Relaxed structures: Ge3PO4F3

In Ge3PO4F3, every P atom was replaced by N, As or Sb. Each began in the structure of Ge3PO4F3, and the atoms and the lattice relaxed within its symmetry.

Ge3PO4F3 (P1), relaxed in PBEsol (VASP):
11
Lattice="4.5473 -0.0052 0.0309 -1.4964 6.6652 -0.0652 -1.7529 -3.1403 5.8948" pbc="T T T"
Ge 0.065 0.034 0.018
F 1.895 5.418 0.999
Ge 1.722 3.68 1.892
O -0.05 4.112 2.442
O -2.18 4.719 3.563
P 0.866 -1.873 3.773
O 1.265 -0.39 3.858
Ge -1.613 0.552 3.981
F 1.673 2.109 4.642
O 1.251 -2.648 5.053
F -1.382 0.038 5.731

Ge3SbO4F3 (P1), held on the lattice of Ge3PO4F3, relaxed in PBEsol (VASP):
11
Lattice="4.546 -0.0011 0.0322 -1.4899 6.6664 -0.072 -1.7534 -3.1488 5.8856" pbc="T T T"
Ge -0.055 -0.046 0.475
F 1.767 5.151 0.842
Ge 1.769 3.435 1.866
O -0.033 3.681 2.312
O -2.416 4.642 3.368
O 1.313 0.027 3.516
Sb 0.964 -1.811 3.802
Ge -1.591 0.895 3.864
F 1.823 2.28 4.882
F -1.246 -0.075 5.384
O 1.243 -2.453 5.556
